Relaxed structures: PtSSe

One point defect at a time was put into PtSSe: S vacancy; Se vacancy; Pt vacancy. The perfect cell has 24 atoms. Its lattice was held, and the atoms relaxed.

PtSSe (P21/m), relaxed in PBE+D3(BJ) (VASP):
{"group": "P2_1/m", "cell": {"a": 4.767, "b": 3.676, "c": 6.361, "beta": 90.25}, "sites": [["Pt", "2e", 0.0036, 0.25, 0.2418], ["S", "2e", 0.2543, 0.75, 0.0827], ["Se", "2e", 0.2679, 0.25, 0.5855]]}

A neutral S vacancy in PtSSe (P21/m), 24-atom cell, relaxed in PBE+D3(BJ) (VASP):
23
Lattice="-4.7542 0 -6.3495 4.779 0 -6.373 4.7666 -7.3519 -0.0117" pbc="T T T"
Pt 4.783 -6.447 -11.232
Se 3.569 -4.595 -10.134
Se -1.289 -0.966 -10.045
Se 6.073 -6.462 -9.089
Se 1.277 -2.788 -8.95
Pt 4.815 -4.595 -7.927
Pt -0.011 -0.926 -7.9
Pt -0.038 -4.595 -7.833
S 3.591 -6.411 -6.901
S 8.354 -6.412 -6.882
S -1.18 -2.778 -6.858
S 3.591 -2.779 -6.901
S 6.008 -4.595 -5.847
S -3.555 -0.904 -5.828
S 1.212 -0.934 -5.84
Pt 0.004 -2.743 -4.859
Pt 4.797 -6.429 -4.815
Pt 4.797 -2.761 -4.815
Se 3.475 -4.595 -3.78
Se -1.301 -0.872 -3.684
Se 1.294 -2.728 -2.716
Se 6.031 -6.402 -2.6
Pt -0.024 -0.912 -1.538

A neutral Se vacancy in PtSSe (P21/m), 24-atom cell, relaxed in PBE+D3(BJ) (VASP):
23
Lattice="-4.7542 0 -6.3495 4.779 0 -6.373 4.7666 -7.3519 -0.0117" pbc="T T T"
Pt 4.789 -6.433 -11.167
Se 3.528 -4.625 -10.077
Se -1.238 -0.889 -10.065
Se 1.276 -2.711 -9
Pt 0.009 -4.591 -7.883
Pt 4.738 -4.642 -7.929
Pt -0.028 -0.872 -7.917
S 3.598 -6.433 -6.917
S 8.342 -6.433 -6.946
S -1.196 -2.779 -6.875
S 3.571 -2.735 -6.887
S 5.996 -4.593 -5.904
S 1.229 -0.921 -5.893
S 1.217 -4.602 -5.794
S -3.549 -0.912 -5.782
Pt 4.821 -6.433 -4.845
Pt 0.012 -2.754 -4.824
Pt 4.779 -2.76 -4.835
Se 3.495 -4.622 -3.726
Se -1.272 -0.892 -3.715
Se 6.059 -6.433 -2.654
Se 1.263 -2.803 -2.639
Pt -0.003 -0.923 -1.522

A neutral Pt vacancy in PtSSe (P21/m), 24-atom cell, relaxed in PBE+D3(BJ) (VASP):
23
Lattice="-4.7542 0 -6.3495 4.779 0 -6.373 4.7666 -7.3519 -0.0117" pbc="T T T"
Pt 4.737 -6.428 -11.232
Se 3.271 -4.595 -10.366
Se -1.278 -0.975 -10.086
Se 5.936 -6.329 -9.012
Se 1.323 -2.722 -8.953
Pt 0.007 -4.595 -7.905
Pt -0.002 -0.897 -7.897
S 8.321 -6.455 -6.962
S 3.662 -6.406 -6.886
S 3.662 -2.783 -6.886
S -1.212 -2.735 -6.939
S 1.219 -4.595 -5.852
S 1.231 -0.957 -5.82
S -3.536 -0.881 -5.808
S 6.274 -4.595 -5.586
Pt -0.042 -2.762 -4.859
Pt 4.86 -6.425 -4.81
Pt 4.86 -2.765 -4.81
Se 3.508 -4.595 -3.726
Se -1.291 -0.863 -3.725
Se 6.077 -6.467 -2.603
Se 1.157 -2.861 -2.639
Pt -0.014 -0.941 -1.536
